Relaxed structures: NiTa2O6

Biaxial strain was applied to NiTa2O6 in the (001) plane. Positive strain is tensile. The atoms and the rest of the lattice relaxed, so that the only stress is the imposed one.

NiTa2O6 (P-1), -2% biaxial strain in the (001) plane, spin-polarized, relaxed in PBEsol:
{"group": "P-1", "cell": {"a": 4.88, "b": 7.234, "c": 9.312, "alpha": 102.08, "beta": 90.08, "gamma": 94.29}, "sites": [["Ni", "1b", 0, 0, 0.5], ["Ni", "2i", 0.0039, 0.9927, 0.8339], ["O", "2i", 0.1081, 0.829, 0.3015], ["O", "2i", 0.1592, 0.8611, 0.6454], ["O", "2i", 0.1593, 0.8601, 0.9827], ["O", "2i", 0.2513, 0.5346, 0.7571], ["O", "2i", 0.2817, 0.5224, 0.0758], ["O", "2i", 0.2832, 0.5254, 0.4309], ["O", "2i", 0.3279, 0.1569, 0.4984], ["O", "2i", 0.3285, 0.2162, 0.2019], ["O", "2i", 0.3304, 0.1624, 0.8808], ["Ta", "2i", 0.1075, 0.5753, 0.2617], ["Ta", "2i", 0.4579, 0.7192, 0.6089], ["Ta", "2i", 0.4611, 0.7189, 0.9664]]}

NiTa2O6 (P-1), -1% biaxial strain in the (001) plane, spin-polarized, relaxed in PBEsol:
{"group": "P-1", "cell": {"a": 4.929, "b": 7.308, "c": 9.238, "alpha": 102.22, "beta": 90.04, "gamma": 94.29}, "sites": [["Ni", "1b", 0, 0, 0.5], ["Ni", "2i", 0.0059, 0.9929, 0.834], ["O", "2i", 0.1042, 0.8276, 0.3014], ["O", "2i", 0.1616, 0.8606, 0.9835], ["O", "2i", 0.1629, 0.8615, 0.6446], ["O", "2i", 0.2486, 0.5374, 0.7573], ["O", "2i", 0.2843, 0.5225, 0.077], ["O", "2i", 0.286, 0.5257, 0.4298], ["O", "2i", 0.325, 0.1573, 0.4974], ["O", "2i", 0.3294, 0.1624, 0.8813], ["O", "2i", 0.3309, 0.2146, 0.2009], ["Ta", "2i", 0.1046, 0.576, 0.262], ["Ta", "2i", 0.4584, 0.72, 0.6088], ["Ta", "2i", 0.4593, 0.7189, 0.9669]]}

NiTa2O6 (P-1), +1% biaxial strain in the (001) plane, spin-polarized, relaxed in PBEsol:
{"group": "P-1", "cell": {"a": 5.029, "b": 7.456, "c": 9.104, "alpha": 77.45, "beta": 89.89, "gamma": 85.71}, "sites": [["Ni", "1b", 0, 0, 0.5], ["Ni", "2i", 0.0122, 0.0052, 0.8344], ["O", "2i", 0.0969, 0.1766, 0.3009], ["O", "2i", 0.1647, 0.1387, 0.985], ["O", "2i", 0.1702, 0.1372, 0.6432], ["O", "2i", 0.2427, 0.4576, 0.7576], ["O", "2i", 0.2882, 0.4775, 0.0787], ["O", "2i", 0.2909, 0.4735, 0.428], ["O", "2i", 0.3198, 0.8419, 0.4952], ["O", "2i", 0.3305, 0.8379, 0.8816], ["O", "2i", 0.3371, 0.7858, 0.1993], ["Ta", "2i", 0.1004, 0.4238, 0.2626], ["Ta", "2i", 0.4546, 0.2809, 0.9682], ["Ta", "2i", 0.459, 0.2785, 0.6083]]}

NiTa2O6 (P-1), +2% biaxial strain in the (001) plane, spin-polarized, relaxed in PBEsol:
{"group": "P-1", "cell": {"a": 5.079, "b": 7.529, "c": 9.047, "alpha": 77.25, "beta": 89.76, "gamma": 85.71}, "sites": [["Ni", "1b", 0, 0, 0.5], ["Ni", "2i", 0.0177, 0.0027, 0.8347], ["O", "2i", 0.0928, 0.1793, 0.3004], ["O", "2i", 0.165, 0.1382, 0.9855], ["O", "2i", 0.1737, 0.1361, 0.6427], ["O", "2i", 0.239, 0.4555, 0.7577], ["O", "2i", 0.2894, 0.4776, 0.079], ["O", "2i", 0.2932, 0.4729, 0.4275], ["O", "2i", 0.3172, 0.8418, 0.4937], ["O", "2i", 0.3333, 0.8378, 0.8816], ["O", "2i", 0.3417, 0.7842, 0.1987], ["Ta", "2i", 0.0993, 0.4243, 0.2629], ["Ta", "2i", 0.4508, 0.281, 0.9689], ["Ta", "2i", 0.4589, 0.2777, 0.6079]]}

NiTa2O6 (P-1), +2% biaxial strain in the (001) plane, other dimensions held, spin-polarized, relaxed in PBEsol:
{"group": "P-1", "cell": {"a": 5.079, "b": 7.529, "c": 9.177, "alpha": 77.39, "beta": 89.98, "gamma": 85.71}, "sites": [["Ni", "1b", 0, 0, 0.5], ["Ni", "2i", 0.0193, 0.0017, 0.8356], ["O", "2i", 0.0899, 0.1798, 0.3006], ["O", "2i", 0.1651, 0.1377, 0.9858], ["O", "2i", 0.1757, 0.1338, 0.6445], ["O", "2i", 0.2333, 0.4551, 0.7579], ["O", "2i", 0.2921, 0.4753, 0.08], ["O", "2i", 0.296, 0.4703, 0.4273], ["O", "2i", 0.3165, 0.843, 0.4892], ["O", "2i", 0.3325, 0.8364, 0.8861], ["O", "2i", 0.3434, 0.78, 0.1997], ["Ta", "2i", 0.1045, 0.4243, 0.2624], ["Ta", "2i", 0.4495, 0.282, 0.9672], ["Ta", "2i", 0.458, 0.2779, 0.6088]]}
